Relaxed structures: SiGe7

In strained SiGe7, one Ge atom in 28 (site 4 of 4) was replaced by Al, P or Mn. All runs used one cell of 32 atoms, in which the atoms and the lattice normal to the strained plane relaxed.

SiGe7 (Cmm2), under -1% of biaxial strain in the (110) plane, relaxed in PBEsol (GPAW):
{"group": "Cmm2", "cell": {"a": 7.913, "b": 8.031, "c": 5.595}, "sites": [["Ge", "2b", 0, 0.5, 0.9986], ["Ge", "4c", 0.25, 0.25, 0.4989], ["Ge", "4d", 0.2473, 0, 0.2481], ["Ge", "4e", 0, 0.247, 0.7539], ["Si", "2a", 0, 0, 0.9994]]}

Al substituting for Ge (site 4 of 4) in SiGe7 (Cmm2), under -1% of biaxial strain in the (110) plane, 1 in 28, relaxed in PBEsol (GPAW):
32
Lattice="-5.5953 7.9129 0 -5.5953 -7.9129 0 -5.5953 0 8.0507" pbc="T T T"
Ge -7.008 -1.953 0.007
Si -11.19 0 0.008
Ge -6.986 1.955 0.002
Ge -5.596 3.959 0.008
Ge -8.376 -5.945 2.011
Ge -4.223 -3.94 2.02
Ge -8.393 -1.974 2.023
Ge -9.817 0.018 2.002
Ge -4.224 -0.009 1.974
Ge -8.381 1.991 2.013
Ge -4.213 3.942 2.039
Ge -8.379 5.941 2.014
Si -11.165 -3.981 4.025
Ge -6.989 -2.002 4.025
Ge -11.191 -0.004 4.025
Ge -5.579 -0.014 4.025
Ge -12.563 2.006 4.025
Ge -6.972 1.988 4.025
Si -11.176 3.967 4.025
Al -6.983 5.899 4.025
Ge -9.808 -3.971 6.012
Ge -13.974 -1.972 6.037
Ge -8.393 -1.974 6.027
Ge -9.817 0.018 6.049
Ge -13.972 1.968 6.04
Ge -8.381 1.991 6.038
Ge -9.819 3.973 6.03
Ge -9.819 7.904 6.076
Ge -11.191 -3.954 8.042
Ge -7.008 -1.953 8.044
Si -11.19 0 8.042
Ge -6.986 1.955 8.049

P substituting for Ge (site 4 of 4) in SiGe7 (Cmm2), under -1% of biaxial strain in the (110) plane, 1 in 28, relaxed in PBEsol (GPAW):
32
Lattice="-5.5953 7.9129 0 -5.5953 -7.9129 0 -5.5953 0 8.0409" pbc="T T T"
Ge -5.573 -3.956 0.011
Si -5.582 -0.001 0.014
Ge -1.389 1.957 0.002
Ge -6.961 5.954 0.007
Ge -8.399 -5.92 2.015
Ge -8.379 -1.982 1.999
Ge -9.823 -0.024 1.973
Ge -4.21 0.006 2.007
Ge -8.394 1.964 2.013
Ge -4.239 3.98 2.037
Ge -8.363 5.93 2.031
Ge -9.806 3.946 2.057
Ge -7.002 -5.928 4.02
Si -11.224 -3.902 4.02
Ge -6.984 -1.998 4.02
Ge -11.194 -0.032 4.02
Ge -5.593 0.017 4.02
Ge -6.999 2.023 4.02
Si -11.193 3.944 4.02
P -6.981 5.908 4.02
Ge -8.399 -5.92 6.026
Ge -9.834 -3.933 6.004
Ge -13.958 -1.983 6.01
Ge -8.379 -1.982 6.042
Ge -4.21 0.006 6.034
Ge -8.394 1.964 6.028
Ge -9.806 3.946 5.984
Ge -9.823 -0.024 6.068
Ge -12.556 -1.959 8.034
Si -16.772 -0.001 8.027
Ge -12.58 1.957 8.039
Ge -11.169 3.957 8.03

Mn substituting for Ge (site 4 of 4) in SiGe7 (Cmm2), under -1% of biaxial strain in the (110) plane, 1 in 28, spin-polarized, relaxed in PBEsol (GPAW):
32
Lattice="-5.5953 7.9129 0 -5.5953 -7.9129 0 -5.5953 0 8.0478" pbc="T T T"
Ge -5.589 -3.948 0.001
Ge -6.993 -1.951 0.031
Si -11.188 -0.002 0.001
Ge -6.986 1.957 0.004
Ge -5.589 3.965 -0.001
Ge -8.383 -5.935 2.013
Ge -4.197 -3.929 2.035
Ge -8.401 -1.973 2.031
Ge -9.839 -0.002 2.005
Ge -4.208 -0.006 1.982
Ge -8.394 1.981 2.021
Ge -4.225 3.958 2.038
Ge -8.32 5.958 2.022
Ge -6.978 -5.913 4.024
Si -11.193 -3.94 4.024
Ge -6.984 -2.003 4.024
Ge -11.264 -0.077 4.024
Ge -5.57 -0.01 4.024
Ge -6.979 1.999 4.024
Si -11.165 3.963 4.024
Mn -7.016 5.854 4.024
Ge -9.82 -3.955 6.01
Ge -13.915 -1.955 6.026
Ge -8.401 -1.973 6.017
Ge -9.84 -0.002 6.043
Ge -13.978 1.978 6.035
Ge -8.394 1.981 6.027
Ge -9.792 3.983 6.013
Ge -15.398 -0.006 6.066
Ge -6.993 -1.951 8.017
Si -11.188 -0.002 8.047
Ge -6.986 1.957 8.044
